Cubic Mg2VO4 from first principles

The starting structure is Materials Project mp-30545.

VASP relaxed the cell in LDA, with PBE PAW potentials (O, Mg, V_sv), a 520 eV cutoff, Gaussian smearing of 0.1 eV. A copy was also relaxed with the machine-learned potential MACE-MPA-0.

Computing times, on virtual CPUs of a shared server
Method | k-points | One run
LDA (VASP) | 7×7×7 | 4.2 min on 2 CPUs
MACE-MPA-0 | n/a | under 1 s on 1 CPU
One run is the wall time to compute the 14-atom cell from scratch, at fixed geometry with those k-points, plus any analysis of its bands, orbitals and charges, which differs between methods.

The density of states is a broadened average over interpolated bands, and can be 20% or more from the value at the Fermi level itself. The orbitals' densities at the program's own Fermi level add up to more than the LDA density of states. Two such values in three are over 10% too low, and some by half. LDA often misses the gap of magnetic compounds like this one. Bulk Mg2VO4 was computed with parallel spins. At its relaxed geometry under LDA, one antiparallel start ends about 20 meV per magnetic atom higher, and no other order was tried. The k-mesh alone can make changes of about 3% in the density of states, so its trend here is hardly resolved.

The crystal is cubic, Fd-3m (No. 227, origin choice 1), with a = 8.241 Å. Its sites are O 32e (0.126, 0.126, 0.374); Mg 16c (0.125, 0.125, 0.125); V 8b (0, 0, 1/2).

Property | Method and value
Formation energy (eV/atom) | LDA gives −2.906
Spin moment per atom (μB) | LDA gives 0.14
Volume per atom (Å³) | LDA gives 9.99, MACE-MPA-0 gives 10.83
Bulk modulus (GPa) | LDA gives 180, MACE-MPA-0 gives 156
Density of states within 0.4 eV of E_F (states/eV per atom) | LDA gives 0.38
Shear modulus (GPa) | LDA gives 80, MACE-MPA-0 gives 74
Highest phonon at Γ (cm⁻¹) | LDA gives 780, MACE-MPA-0 gives 744

It has no band gap in LDA, and the states at the Fermi level are mainly V d.

The measured lattice constant a is 8.386 Å (quoted by Bosi et al., 2016), while LDA gives 8.241 Å. The measured volume per atom is 10.53 Å³ (quoted by Bosi et al., 2016), while LDA gives 9.99 Å³.

At 0 K, LDA finds no imaginary vibration at the zone centre.